Relaxed structures: CaNi3Cu2

In CaNi3Cu2, one Ni atom in 18 was replaced by Fe, Co or Au. All runs used one cell of 36 atoms, in which the atoms and the lattice relaxed.

CaNi3Cu2 (P6/mmm), relaxed in r2SCAN:
{"group": "P6/mmm", "cell": {"a": 4.907, "c": 3.952}, "sites": [["Ca", "1a", 0, 0, 0], ["Cu", "2c", "1/3", "2/3", 0], ["Ni", "3g", 0, 0.5, 0.5]]}

CaNi3Cu2 (P6/mmm), relaxed in PBEsol:
{"group": "P6/mmm", "cell": {"a": 4.879, "c": 3.942}, "sites": [["Ca", "1a", 0, 0, 0], ["Cu", "2c", "1/3", "2/3", 0], ["Ni", "3g", 0, 0.5, 0.5]]}

CaNi3Cu2 (P6/mmm), relaxed in r2SCAN+rVV10:
{"group": "P6/mmm", "cell": {"a": 4.885, "c": 3.939}, "sites": [["Ca", "1a", 0, 0, 0], ["Cu", "2c", "1/3", "2/3", 0], ["Ni", "3g", 0, 0.5, 0.5]]}

CaNi3Cu2 (P6/mmm), relaxed in HSE06:
{"group": "P6/mmm", "cell": {"a": 4.944, "c": 3.984}, "sites": [["Ca", "1a", 0, 0, 0], ["Cu", "2c", "1/3", "2/3", 0], ["Ni", "3g", 0, 0.5, 0.5]]}

CaNi3Cu2 (P6/mmm), relaxed in HISS:
{"group": "P6/mmm", "cell": {"a": 4.939, "c": 3.969}, "sites": [["Ca", "1a", 0, 0, 0], ["Cu", "2c", "1/3", "2/3", 0], ["Ni", "3g", 0, 0.5, 0.5]]}

Fe substituting for Ni in CaNi3Cu2 (P6/mmm), 1 in 18, spin-polarized, relaxed in r2SCAN:
{"group": "Cmmm", "cell": {"a": 8.494, "b": 14.815, "c": 7.923}, "sites": [["Ca", "4k", 0, 0, 0.25], ["Ca", "8n", 0, 0.3317, 0.2566], ["Cu", "8o", 0.1677, 0.5, 0.253], ["Cu", "16r", 0.1666, 0.1663, 0.2498], ["Fe", "2b", 0, 0.5, 0], ["Ni", "2c", 0, 0.5, 0.5], ["Ni", "4e", 0.25, 0.25, 0], ["Ni", "4f", 0.25, 0.25, 0.5], ["Ni", "4i", 0, 0.1672, 0], ["Ni", "4j", 0, 0.166, 0.5], ["Ni", "8p", 0.2454, 0.4156, 0], ["Ni", "8q", 0.2492, 0.0835, 0.5]]}

Fe substituting for Ni in CaNi3Cu2 (P6/mmm), 1 in 18, spin-polarized, relaxed in PBEsol:
{"group": "Cmmm", "cell": {"a": 8.431, "b": 14.708, "c": 7.901}, "sites": [["Ca", "4k", 0, 0, 0.2493], ["Ca", "8n", 0, 0.3317, 0.2558], ["Cu", "8o", 0.1664, 0.5, 0.2521], ["Cu", "16r", 0.1667, 0.1661, 0.2497], ["Fe", "2b", 0, 0.5, 0], ["Ni", "2c", 0, 0.5, 0.5], ["Ni", "4e", 0.25, 0.25, 0], ["Ni", "4f", 0.25, 0.25, 0.5], ["Ni", "4i", 0, 0.1673, 0], ["Ni", "4j", 0, 0.1661, 0.5], ["Ni", "8p", 0.2445, 0.4157, 0], ["Ni", "8q", 0.2495, 0.0834, 0.5]]}

Fe substituting for Ni in CaNi3Cu2 (P6/mmm), 1 in 18, spin-polarized, relaxed in r2SCAN+rVV10:
{"group": "Cmmm", "cell": {"a": 8.457, "b": 14.748, "c": 7.898}, "sites": [["Ca", "4k", 0, 0, 0.25], ["Ca", "8n", 0, 0.3317, 0.2566], ["Cu", "8o", 0.1677, 0.5, 0.2529], ["Cu", "16r", 0.1666, 0.1663, 0.2498], ["Fe", "2b", 0, 0.5, 0], ["Ni", "2c", 0, 0.5, 0.5], ["Ni", "4e", 0.25, 0.25, 0], ["Ni", "4f", 0.25, 0.25, 0.5], ["Ni", "4i", 0, 0.1672, 0], ["Ni", "4j", 0, 0.166, 0.5], ["Ni", "8p", 0.2455, 0.4156, 0], ["Ni", "8q", 0.2493, 0.0835, 0.5]]}

Co substituting for Ni in CaNi3Cu2 (P6/mmm), 1 in 18, spin-polarized, relaxed in r2SCAN:
{"group": "Cmmm", "cell": {"a": 8.502, "b": 14.765, "c": 7.918}, "sites": [["Ca", "4k", 0, 0, 0.2505], ["Ca", "8n", 0, 0.3329, 0.2543], ["Co", "2b", 0, 0.5, 0], ["Cu", "8o", 0.1691, 0.5, 0.252], ["Cu", "16r", 0.1666, 0.1665, 0.2499], ["Ni", "2c", 0, 0.5, 0.5], ["Ni", "4e", 0.25, 0.25, 0], ["Ni", "4f", 0.25, 0.25, 0.5], ["Ni", "4i", 0, 0.1668, 0], ["Ni", "4j", 0, 0.1666, 0.5], ["Ni", "8p", 0.247, 0.4161, 0], ["Ni", "8q", 0.2497, 0.0836, 0.5]]}

Co substituting for Ni in CaNi3Cu2 (P6/mmm), 1 in 18, spin-polarized, relaxed in PBEsol:
{"group": "Cmmm", "cell": {"a": 8.434, "b": 14.67, "c": 7.887}, "sites": [["Ca", "4k", 0, 0, 0.2489], ["Ca", "8n", 0, 0.3327, 0.2516], ["Co", "2b", 0, 0.5, 0], ["Cu", "8o", 0.1658, 0.5, 0.2508], ["Cu", "16r", 0.1667, 0.1663, 0.2498], ["Ni", "2c", 0, 0.5, 0.5], ["Ni", "4e", 0.25, 0.25, 0], ["Ni", "4f", 0.25, 0.25, 0.5], ["Ni", "4i", 0, 0.1672, 0], ["Ni", "4j", 0, 0.1666, 0.5], ["Ni", "8p", 0.2462, 0.4162, 0], ["Ni", "8q", 0.2498, 0.0833, 0.5]]}

Co substituting for Ni in CaNi3Cu2 (P6/mmm), 1 in 18, spin-polarized, relaxed in r2SCAN+rVV10:
{"group": "Cmmm", "cell": {"a": 8.464, "b": 14.7, "c": 7.892}, "sites": [["Ca", "4k", 0, 0, 0.2504], ["Ca", "8n", 0, 0.3329, 0.2543], ["Co", "2b", 0, 0.5, 0], ["Cu", "8o", 0.1689, 0.5, 0.2519], ["Cu", "16r", 0.1666, 0.1665, 0.2499], ["Ni", "2c", 0, 0.5, 0.5], ["Ni", "4e", 0.25, 0.25, 0], ["Ni", "4f", 0.25, 0.25, 0.5], ["Ni", "4i", 0, 0.1668, 0], ["Ni", "4j", 0, 0.1665, 0.5], ["Ni", "8p", 0.247, 0.4161, 0], ["Ni", "8q", 0.2497, 0.0836, 0.5]]}

Au substituting for Ni in CaNi3Cu2 (P6/mmm), 1 in 18, relaxed in r2SCAN:
{"group": "Cmmm", "cell": {"a": 8.65, "b": 14.674, "c": 7.931}, "sites": [["Au", "2c", 0, 0.5, 0.5], ["Ca", "4k", 0, 0, 0.2474], ["Ca", "8n", 0, 0.3347, 0.2452], ["Cu", "8o", 0.1806, 0.5, 0.2453], ["Cu", "16r", 0.1664, 0.1681, 0.2496], ["Ni", "2b", 0, 0.5, 0], ["Ni", "4e", 0.25, 0.25, 0], ["Ni", "4f", 0.25, 0.25, 0.5], ["Ni", "4i", 0, 0.1677, 0], ["Ni", "4j", 0, 0.1692, 0.5], ["Ni", "8p", 0.2484, 0.0844, 0], ["Ni", "8q", 0.2369, 0.0837, 0.5]]}

Au substituting for Ni in CaNi3Cu2 (P6/mmm), 1 in 18, relaxed in PBEsol:
{"group": "Cmmm", "cell": {"a": 8.592, "b": 14.6, "c": 7.912}, "sites": [["Au", "2c", 0, 0.5, 0.5], ["Ca", "4k", 0, 0, 0.2473], ["Ca", "8n", 0, 0.3347, 0.245], ["Cu", "8o", 0.1799, 0.5, 0.2454], ["Cu", "16r", 0.1662, 0.1681, 0.2496], ["Ni", "2b", 0, 0.5, 0], ["Ni", "4e", 0.25, 0.25, 0], ["Ni", "4f", 0.25, 0.25, 0.5], ["Ni", "4i", 0, 0.1677, 0], ["Ni", "4j", 0, 0.1694, 0.5], ["Ni", "8p", 0.2483, 0.0843, 0], ["Ni", "8q", 0.2372, 0.0837, 0.5]]}

Au substituting for Ni in CaNi3Cu2 (P6/mmm), 1 in 18, relaxed in r2SCAN+rVV10:
{"group": "Cmmm", "cell": {"a": 8.609, "b": 14.61, "c": 7.906}, "sites": [["Au", "2c", 0, 0.5, 0.5], ["Ca", "4k", 0, 0, 0.2472], ["Ca", "8n", 0, 0.3348, 0.2453], ["Cu", "8o", 0.1805, 0.5, 0.2453], ["Cu", "16r", 0.1663, 0.1682, 0.2496], ["Ni", "2b", 0, 0.5, 0], ["Ni", "4e", 0.25, 0.25, 0], ["Ni", "4f", 0.25, 0.25, 0.5], ["Ni", "4i", 0, 0.1677, 0], ["Ni", "4j", 0, 0.1693, 0.5], ["Ni", "8p", 0.2484, 0.0844, 0], ["Ni", "8q", 0.2368, 0.0837, 0.5]]}

Au substituting for Ni in CaNi3Cu2 (P6/mmm), 1 in 18, relaxed in HSE06:
{"group": "Cmmm", "cell": {"a": 8.699, "b": 14.815, "c": 7.993}, "sites": [["Au", "2c", 0, 0.5, 0.5], ["Ca", "4k", 0, 0, 0.2481], ["Ca", "8n", 0, 0.3343, 0.2436], ["Cu", "8o", 0.179, 0.5, 0.2451], ["Cu", "16r", 0.1662, 0.168, 0.2497], ["Ni", "2b", 0, 0.5, 0], ["Ni", "4e", 0.25, 0.25, 0], ["Ni", "4f", 0.25, 0.25, 0.5], ["Ni", "4i", 0, 0.1675, 0], ["Ni", "4j", 0, 0.1695, 0.5], ["Ni", "8p", 0.2479, 0.0842, 0], ["Ni", "8q", 0.2377, 0.0837, 0.5]]}

Au substituting for Ni in CaNi3Cu2 (P6/mmm), 1 in 18, relaxed in HISS:
{"group": "Cmmm", "cell": {"a": 8.687, "b": 14.806, "c": 7.966}, "sites": [["Au", "2c", 0, 0.5, 0.5], ["Ca", "4k", 0, 0, 0.2481], ["Ca", "8n", 0, 0.3341, 0.2427], ["Cu", "8o", 0.1788, 0.5, 0.2449], ["Cu", "16r", 0.1661, 0.168, 0.2497], ["Ni", "2b", 0, 0.5, 0], ["Ni", "4e", 0.25, 0.25, 0], ["Ni", "4f", 0.25, 0.25, 0.5], ["Ni", "4i", 0, 0.1676, 0], ["Ni", "4j", 0, 0.1696, 0.5], ["Ni", "8p", 0.2479, 0.0843, 0], ["Ni", "8q", 0.2384, 0.0837, 0.5]]}
